Monoclinic CuCdZn4O6 from first principles

CuCdZn4O6 was built from MgCdZn4O6 (Cm; itself made from ZnO by substitution) by replacing Mg by Cu.

The geometry is from PBE (420 eV cutoff) under symmetry constraints. Single-point runs followed with r2SCAN. Values from the machine-learned potential SevenNet-l3i5 follow a separate relaxation.

Computing times, on virtual CPUs of a shared Intel Xeon (Granite Rapids) server
Method | k-points | One run
PBE | 10×10×4 | 1.8 min on 8 CPUs
r2SCAN | 10×10×4 | 2.1 min on 8 CPUs
HSE06 | 5×5×2 | 3.9 min on 8 CPUs
SevenNet-l3i5 | n/a | under 1 s on 1 CPU
One run is the wall time to compute the 12-atom cell from scratch, at fixed geometry with those k-points, plus any analysis of its bands, orbitals and charges, which differs between methods.

The density of states is a broadened average over interpolated bands, and can be 20% or more from the value at the Fermi level itself. PBE often misses the gap of magnetic compounds like this one. The spins were started parallel, and another order may lie lower.

The crystal is monoclinic, Cm (No. 8), with a = 12.227 Å, b = 3.329 Å, c = 7.930 Å, β = 105.8°. Its sites are O 2a (0.8106, 0, 0.492), 2a (0.4277, 0, 0.239), 2a (0.5051, 0, 0.860), 2a (0.0963, 0, 0.569), 2a (0.1448, 0, 0.180), 2a (0.7576, 0, 0.919); Cu 2a (0.5588, 0, 0.118); Zn 2a (0.9435, 0, 0.383), 2a (0.6154, 0, 0.720), 2a (0.2166, 0, 0.438), 2a (0.2739, 0, 0.064); Cd 2a (0.8891, 0, 0.778).

Property | Method and value
Formation energy (eV/atom) | PBE gives −1.135, SevenNet-l3i5 gives −1.147
Spin moment per atom (μB) | PBE gives 0.08, r2SCAN gives 0.08
Volume per atom (Å³) | PBE gives 12.94, SevenNet-l3i5 gives 13.04
Bulk modulus (GPa) | SevenNet-l3i5 gives 115
Density of states within 0.4 eV of E_F (states/eV per atom) | PBE gives 0.25, r2SCAN gives 0.17

It has no band gap in PBE.

At 0 K, SevenNet-l3i5 finds no imaginary vibration in a supercell of 24 atoms.